Relaxed structures: HfZr3S8

Sheets with different numbers of (0001) layers were taken from layered HfZr3S8, stacked as in the bulk. Each sheet stands free in vacuum, and its atoms and in-plane lattice relaxed.

HfZr3S8 (R-3m), relaxed in rev-vdW-DF2 (Quantum ESPRESSO):
{"group": "R-3m", "cell": {"a": 7.309, "c": 17.945}, "sites": [["Hf", "3a", 0, 0, 0], ["S", "6c", 0, 0, 0.2522], ["S", "18h", 0.0022, 0.5011, 0.7476], ["Zr", "9e", 0, 0.5, 0]]}

HfZr3S8 (R-3m), relaxed in LDA (SIESTA):
{"group": "R-3m", "cell": {"a": 7.191, "c": 17.366}, "sites": [["Hf", "3a", 0, 0, 0], ["S", "6c", 0, 0, 0.2497], ["S", "18h", 0.0031, 0.5016, 0.7499], ["Zr", "9e", 0, 0.5, 0]]}

A sheet of HfZr3S8 (R-3m), 1 layer, relaxed in HSE06+D3 (VASP):
12
Lattice="7.3099 0 0 -3.655 6.3306 0 0 0 15.917" pbc="T T F"
S 0 2.093 6.522
S 3.655 2.11 6.517
S -1.843 5.284 6.522
S 1.843 5.284 6.522
Hf 0 0 7.958
Zr 3.655 0 7.958
Zr -1.827 3.165 7.958
Zr 1.827 3.165 7.958
S 1.812 1.046 9.395
S 5.498 1.046 9.395
S 0 4.22 9.4
S 3.655 4.238 9.395

A sheet of HfZr3S8 (R-3m), 1 layer, relaxed in rev-vdW-DF2 (Quantum ESPRESSO):
12
Lattice="7.317 0 0 -3.6585 6.3367 0 0 0 15.917" pbc="T T F"
S 0 2.098 6.509
S 3.659 2.112 6.506
S -1.842 5.288 6.509
S 1.842 5.288 6.509
Hf 0 0 7.958
Zr 3.659 0 7.958
Zr -1.829 3.168 7.958
Zr 1.829 3.168 7.958
S 1.817 1.049 9.408
S 5.5 1.049 9.408
S 0 4.224 9.411
S 3.659 4.239 9.408

A sheet of HfZr3S8 (R-3m), 1 layer, relaxed in r2SCAN+D3(BJ) (VASP):
12
Lattice="7.3337 0 0 -3.6668 6.3512 0 0 0 15.917" pbc="T T F"
S 0 2.096 6.523
S 3.667 2.117 6.516
S -1.851 5.303 6.523
S 1.851 5.303 6.523
Hf 0 0 7.958
Zr 3.667 0 7.958
Zr -1.833 3.176 7.958
Zr 1.833 3.176 7.958
S 1.815 1.048 9.394
S 5.518 1.048 9.394
S 0 4.234 9.401
S 3.667 4.255 9.394

A sheet of HfZr3S8 (R-3m), 1 layer, relaxed in LDA (SIESTA):
12
Lattice="7.1954 0 0 -3.5977 6.2314 0 0 0 15.917" pbc="T T F"
S 0 2.058 6.517
S 3.598 2.077 6.511
S -1.816 5.202 6.517
S 1.816 5.202 6.517
Hf 0 0 7.958
Zr 3.598 0 7.958
Zr -1.799 3.116 7.958
Zr 1.799 3.116 7.958
S 1.782 1.029 9.4
S 5.413 1.029 9.4
S 0 4.154 9.406
S 3.598 4.174 9.4

A sheet of HfZr3S8 (R-3m), 2 layers, relaxed in HSE06+D3 (VASP):
24
Lattice="7.307 0 0 -3.6535 6.3277 0 0 0 21.8756" pbc="T T F"
S 0 2.092 6.439
S 3.654 2.108 6.434
S -1.841 5.281 6.439
S 1.841 5.281 6.439
Zr -1.827 3.163 7.875
Zr 1.827 3.163 7.875
Hf -3.654 6.327 7.873
Zr 0 6.327 7.875
S 1.811 1.045 9.307
S 5.496 1.045 9.307
S 0 4.218 9.313
S 3.654 4.235 9.307
S 0 0 12.562
S -1.811 3.173 12.568
S 1.811 3.173 12.568
S 0 6.31 12.568
Zr 1.827 1.054 14.001
Zr 5.48 1.054 14.001
Hf 0 4.218 14.003
Zr 3.654 4.218 14.001
S 0 2.126 15.437
S 3.654 2.109 15.442
S -1.812 5.265 15.437
S 1.812 5.265 15.437

A sheet of HfZr3S8 (R-3m), 2 layers, relaxed in rev-vdW-DF2 (Quantum ESPRESSO):
24
Lattice="7.3165 0 0 -3.6583 6.3363 0 0 0 21.8756" pbc="T T F"
S 0 2.096 6.498
S 3.658 2.111 6.494
S -1.842 5.287 6.498
S 1.842 5.287 6.498
Zr -1.829 3.167 7.947
Zr 1.829 3.167 7.947
Hf -3.658 6.335 7.948
Zr 0 6.335 7.947
S 1.817 1.048 9.397
S 5.499 1.048 9.397
S 0 4.223 9.4
S 3.658 4.237 9.397
S 0 0 12.475
S -1.817 3.175 12.478
S 1.817 3.175 12.478
S 0 6.323 12.478
Zr 1.829 1.056 13.929
Zr 5.487 1.056 13.929
Hf 0 4.224 13.928
Zr 3.658 4.224 13.929
S 0 2.127 15.378
S 3.658 2.112 15.382
S -1.816 5.273 15.378
S 1.816 5.273 15.378

A sheet of HfZr3S8 (R-3m), 2 layers, relaxed in r2SCAN+D3(BJ) (VASP):
24
Lattice="7.3302 0 0 -3.6651 6.3482 0 0 0 21.8756" pbc="T T F"
S 0 2.095 6.503
S 3.665 2.115 6.497
S -1.85 5.299 6.503
S 1.85 5.299 6.503
Zr 1.833 3.173 7.94
Zr 5.497 3.173 7.94
Hf -3.665 6.347 7.935
Zr 0 6.348 7.94
S 1.814 1.046 9.373
S 5.516 1.046 9.373
S 0 4.231 9.381
S 3.665 4.253 9.373
S 0 0 12.495
S -1.814 3.185 12.502
S 1.814 3.185 12.502
S 0 6.326 12.502
Zr 1.833 1.058 13.935
Zr 5.497 1.058 13.935
Hf 0 4.232 13.94
Zr 3.665 4.232 13.935
S 0 2.136 15.373
S 3.665 2.116 15.378
S -1.815 5.28 15.372
S 1.815 5.28 15.372

A sheet of HfZr3S8 (R-3m), 2 layers, relaxed in LDA (SIESTA):
24
Lattice="7.1974 0 0 -3.5987 6.2331 0 0 0 21.8756" pbc="T T F"
S 0 2.059 6.606
S 3.599 2.077 6.601
S -1.815 5.203 6.606
S 1.815 5.203 6.606
Zr 3.599 0 8.048
Zr -1.8 3.116 8.048
Zr 1.8 3.116 8.048
Hf -3.599 6.232 8.043
S 1.782 1.028 9.49
S 5.416 1.028 9.49
S 0 4.155 9.498
S 3.599 4.175 9.49
S 0 0 12.378
S -1.782 3.126 12.385
S 1.782 3.126 12.385
S 0 6.212 12.385
Zr 1.8 1.039 13.828
Zr 5.398 1.039 13.828
Hf 0 4.155 13.833
Zr 3.599 4.155 13.828
S 0 2.096 15.269
S 3.599 2.077 15.275
S -1.784 5.185 15.269
S 1.784 5.185 15.269

A sheet of HfZr3S8 (R-3m), 3 layers, relaxed in HSE06+D3 (VASP):
36
Lattice="7.3058 0 0 -3.6529 6.3267 0 0 0 27.8342" pbc="T T F"
S 0 2.091 6.314
S 3.653 2.108 6.309
S -1.841 5.28 6.314
S 1.841 5.28 6.314
Hf -3.653 6.326 7.749
Zr -1.827 3.162 7.752
Zr 1.827 3.162 7.752
Zr 0 6.326 7.752
S 1.811 1.044 9.185
S 5.495 1.044 9.185
S 0 4.217 9.191
S 3.653 4.235 9.185
S -1.811 3.171 12.484
S 1.811 3.171 12.484
S -3.653 6.326 12.478
S 0 6.308 12.484
Zr 1.826 1.053 13.917
Zr 5.479 1.053 13.917
Hf 0 4.217 13.917
Zr 3.653 4.217 13.917
S 0 2.125 15.351
S 3.653 2.108 15.356
S -1.811 5.262 15.351
S 1.811 5.262 15.351
S 1.842 1.062 18.649
S 5.464 1.062 18.649
S 0 4.217 18.643
S 3.653 4.199 18.649
Zr 0 2.108 20.083
Hf 3.653 2.108 20.085
Zr -1.827 5.271 20.082
Zr 1.827 5.271 20.082
S 3.653 0.016 21.52
S 1.841 3.154 21.52
S 5.465 3.154 21.52
S -3.653 6.326 21.525

A sheet of HfZr3S8 (R-3m), 3 layers, relaxed in rev-vdW-DF2 (Quantum ESPRESSO):
36
Lattice="7.3153 0 0 -3.6576 6.3352 0 0 0 27.8342" pbc="T T F"
S 0 2.096 6.48
S 3.658 2.11 6.477
S -1.84 5.284 6.48
S 1.84 5.284 6.48
Zr 1.829 3.166 7.931
Zr 5.486 3.166 7.931
Zr 0 6.334 7.931
Hf 3.658 6.333 7.926
S 1.816 1.046 9.38
S 5.5 1.046 9.38
S 0 4.222 9.384
S 3.658 4.237 9.38
S -1.816 3.174 12.467
S 1.816 3.174 12.467
S -3.658 6.334 12.463
S 0 6.32 12.467
Zr 1.829 1.055 13.917
Zr 5.486 1.055 13.917
Hf 0 4.222 13.917
Zr 3.658 4.222 13.917
S 0 2.125 15.368
S 3.658 2.111 15.371
S -1.816 5.271 15.368
S 1.816 5.271 15.368
S 0 4.223 18.45
S 1.842 1.063 18.454
S 5.473 1.063 18.454
S 3.658 4.208 18.454
Zr 0 2.111 19.903
Hf 3.658 2.112 19.908
Zr -1.829 5.279 19.903
Zr 1.829 5.279 19.903
S 0 0 21.357
S 3.658 0.013 21.354
S 1.84 3.161 21.354
S 5.475 3.161 21.354

A sheet of HfZr3S8 (R-3m), 3 layers, relaxed in r2SCAN+D3(BJ) (VASP):
36
Lattice="7.3294 0 0 -3.6647 6.3475 0 0 0 27.8342" pbc="T T F"
S 0 2.094 6.499
S 3.665 2.114 6.493
S -1.85 5.297 6.499
S 1.85 5.297 6.499
Zr 1.833 3.172 7.937
Zr 5.497 3.172 7.937
Zr 0 6.346 7.937
Hf 3.665 6.345 7.931
S 1.814 1.045 9.369
S 5.516 1.045 9.369
S 0 4.23 9.377
S 3.665 4.251 9.369
S -1.814 3.183 12.484
S 1.814 3.183 12.484
S -3.665 6.346 12.477
S 0 6.326 12.484
Zr 1.832 1.057 13.917
Zr 5.497 1.057 13.917
Hf 0 4.231 13.917
Zr 3.665 4.231 13.917
S 0 2.136 15.35
S 3.665 2.115 15.357
S -1.814 5.278 15.35
S 1.814 5.278 15.35
S 1.851 1.069 18.465
S 5.478 1.069 18.465
S 0 4.232 18.457
S 3.665 4.21 18.465
Zr 0 2.116 19.897
Hf 3.665 2.116 19.903
Zr -1.833 5.29 19.897
Zr 1.833 5.29 19.897
S 0 0 21.341
S 3.665 0.02 21.335
S 1.85 3.164 21.335
S 5.48 3.164 21.335

A sheet of HfZr3S8 (R-3m), 3 layers, relaxed in LDA (SIESTA):
36
Lattice="7.1981 0 0 -3.5991 6.2338 0 0 0 27.8342" pbc="T T F"
S 0 2.058 6.695
S 3.599 2.077 6.689
S -1.816 5.203 6.695
S 1.816 5.203 6.695
Zr 1.8 3.116 8.136
Zr 5.398 3.116 8.136
Hf -3.599 6.233 8.132
Zr 0 6.233 8.136
S 1.782 1.028 9.579
S 5.416 1.028 9.579
S 0 4.155 9.586
S 3.599 4.175 9.579
S -1.783 3.126 12.474
S 1.783 3.126 12.474
S -3.599 6.233 12.468
S 0 6.213 12.474
Zr 1.8 1.038 13.917
Zr 5.399 1.038 13.917
Hf 0 4.155 13.917
Zr 3.599 4.155 13.917
S 0 2.096 15.36
S 3.599 2.077 15.366
S -1.783 5.184 15.36
S 1.783 5.184 15.36
S 0 4.155 18.249
S 1.817 1.048 18.255
S 5.381 1.048 18.255
S 3.599 4.135 18.255
Zr 0 2.077 19.698
Hf 3.599 2.077 19.702
Zr -1.8 5.194 19.698
Zr 1.8 5.194 19.698
S 3.599 0.018 21.139
S 1.816 3.107 21.139
S 5.382 3.107 21.139
S -3.599 6.233 21.145
